Relaxed structures: Mg3PtPd2

In Mg3PtPd2, a fraction x of the Pt atoms was replaced by Ni. Every composition used one cell of 12 atoms with 2 of these sites, and the atoms and the lattice relaxed.

Mg3PtPd2 (P4/mmm), relaxed in PBEsol (our DFT code):
{"group": "P4/mmm", "cell": {"a": 2.997, "c": 10.305}, "sites": [["Mg", "1a", 0, 0, 0], ["Mg", "2g", 0, 0, 0.3342], ["Pd", "2h", 0.5, 0.5, 0.1659], ["Pt", "1d", 0.5, 0.5, 0.5]]}

Mg3PtPd2 (P4/mmm), relaxed in optB86b-vdW (VASP):
{"group": "P4/mmm", "cell": {"a": 3.019, "c": 10.303}, "sites": [["Mg", "1a", 0, 0, 0], ["Mg", "2g", 0, 0, 0.3343], ["Pd", "2h", 0.5, 0.5, 0.166], ["Pt", "1d", 0.5, 0.5, 0.5]]}

Mg3PtPd2 (P4/mmm), relaxed in BEEF-vdW (VASP):
{"group": "P4/mmm", "cell": {"a": 3.075, "c": 10.396}, "sites": [["Mg", "1a", 0, 0, 0], ["Mg", "2g", 0, 0, 0.3348], ["Pd", "2h", 0.5, 0.5, 0.1662], ["Pt", "1d", 0.5, 0.5, 0.5]]}

Mg3PtPd2 (P4/mmm), relaxed in r2SCAN+rVV10 (our DFT code):
{"group": "P4/mmm", "cell": {"a": 3.008, "c": 10.218}, "sites": [["Mg", "1a", 0, 0, 0], ["Mg", "2g", 0, 0, 0.3346], ["Pd", "2h", 0.5, 0.5, 0.166], ["Pt", "1d", 0.5, 0.5, 0.5]]}

Mg3PtPd2 (P4/mmm), relaxed in HISS (our DFT code):
{"group": "P4/mmm", "cell": {"a": 3.021, "c": 10.279}, "sites": [["Mg", "1a", 0, 0, 0], ["Mg", "2g", 0, 0, 0.3354], ["Pd", "2h", 0.5, 0.5, 0.1661], ["Pt", "1d", 0.5, 0.5, 0.5]]}

Mg3PtPd2 (P4/mmm), relaxed in HSE06 (our DFT code):
{"group": "P4/mmm", "cell": {"a": 3.02, "c": 10.31}, "sites": [["Mg", "1a", 0, 0, 0], ["Mg", "2g", 0, 0, 0.335], ["Pd", "2h", 0.5, 0.5, 0.166], ["Pt", "1d", 0.5, 0.5, 0.5]]}

Mg6NiPtPd4 (I4/mmm), relaxed in PBEsol (our DFT code):
{"group": "I4/mmm", "cell": {"a": 4.224, "c": 20.416}, "sites": [["Mg", "4d", 0, 0.5, 0.25], ["Mg", "8g", 0, 0.5, 0.0811], ["Ni", "2b", 0, 0, 0.5], ["Pd", "4e", 0, 0, 0.166], ["Pd", "4e", 0, 0, 0.3344], ["Pt", "2a", 0, 0, 0]]}

Mg6NiPtPd4 (I4/mmm), relaxed in optB86b-vdW (VASP):
{"group": "I4/mmm", "cell": {"a": 4.253, "c": 20.432}, "sites": [["Mg", "4d", 0, 0.5, 0.25], ["Mg", "8g", 0, 0.5, 0.0811], ["Ni", "2b", 0, 0, 0.5], ["Pd", "4e", 0, 0, 0.1661], ["Pd", "4e", 0, 0, 0.3345], ["Pt", "2a", 0, 0, 0]]}

Mg6NiPtPd4 (I4/mmm), relaxed in BEEF-vdW (VASP):
{"group": "I4/mmm", "cell": {"a": 4.383, "c": 20.171}, "sites": [["Mg", "4d", 0, 0.5, 0.25], ["Mg", "8g", 0, 0.5, 0.0805], ["Ni", "2b", 0, 0, 0.5], ["Pd", "4e", 0, 0, 0.166], ["Pd", "4e", 0, 0, 0.3348], ["Pt", "2a", 0, 0, 0]]}

Mg6NiPtPd4 (I4/mmm), relaxed in r2SCAN+rVV10 (our DFT code):
{"group": "I4/mmm", "cell": {"a": 4.244, "c": 20.198}, "sites": [["Mg", "4d", 0, 0.5, 0.25], ["Mg", "8g", 0, 0.5, 0.0809], ["Ni", "2b", 0, 0, 0.5], ["Pd", "4e", 0, 0, 0.1661], ["Pd", "4e", 0, 0, 0.3346], ["Pt", "2a", 0, 0, 0]]}

Mg6NiPtPd4 (I4/mmm), relaxed in HISS (our DFT code):
{"group": "I4/mmm", "cell": {"a": 4.263, "c": 20.326}, "sites": [["Mg", "4d", 0, 0.5, 0.25], ["Mg", "8g", 0, 0.5, 0.0805], ["Ni", "2b", 0, 0, 0.5], ["Pd", "4e", 0, 0, 0.1656], ["Pd", "4e", 0, 0, 0.3341], ["Pt", "2a", 0, 0, 0]]}

Mg6NiPtPd4 (I4/mmm), relaxed in HSE06 (our DFT code):
{"group": "I4/mmm", "cell": {"a": 4.26, "c": 20.408}, "sites": [["Mg", "4d", 0, 0.5, 0.25], ["Mg", "8g", 0, 0.5, 0.0808], ["Ni", "2b", 0, 0, 0.5], ["Pd", "4e", 0, 0, 0.1658], ["Pd", "4e", 0, 0, 0.3343], ["Pt", "2a", 0, 0, 0]]}

Mg3NiPd2 (P4/mmm), relaxed in r2SCAN (our DFT code):
{"group": "P4/mmm", "cell": {"a": 3.04, "c": 9.757}, "sites": [["Mg", "1a", 0, 0, 0], ["Mg", "2g", 0, 0, 0.3437], ["Ni", "1d", 0.5, 0.5, 0.5], ["Pd", "2h", 0.5, 0.5, 0.1721]]}

Mg3NiPd2 (P4/mmm), relaxed in PBEsol (our DFT code):
{"group": "P4/mmm", "cell": {"a": 3.0, "c": 9.928}, "sites": [["Mg", "1a", 0, 0, 0], ["Mg", "2g", 0, 0, 0.3434], ["Ni", "1d", 0.5, 0.5, 0.5], ["Pd", "2h", 0.5, 0.5, 0.172]]}

Mg3NiPd2 (P4/mmm), relaxed in optB86b-vdW (VASP):
{"group": "P4/mmm", "cell": {"a": 3.041, "c": 9.804}, "sites": [["Mg", "1a", 0, 0, 0], ["Mg", "2g", 0, 0, 0.3436], ["Ni", "1d", 0.5, 0.5, 0.5], ["Pd", "2h", 0.5, 0.5, 0.172]]}

Mg3NiPd2 (P4/mmm), relaxed in r2SCAN+rVV10 (our DFT code):
{"group": "P4/mmm", "cell": {"a": 3.03, "c": 9.719}, "sites": [["Mg", "1a", 0, 0, 0], ["Mg", "2g", 0, 0, 0.3436], ["Ni", "1d", 0.5, 0.5, 0.5], ["Pd", "2h", 0.5, 0.5, 0.172]]}

Mg3NiPd2 (P4/mmm), relaxed in HSE06 (our DFT code):
{"group": "P4/mmm", "cell": {"a": 3.009, "c": 10.033}, "sites": [["Mg", "1a", 0, 0, 0], ["Mg", "2g", 0, 0, 0.3434], ["Ni", "1d", 0.5, 0.5, 0.5], ["Pd", "2h", 0.5, 0.5, 0.1719]]}
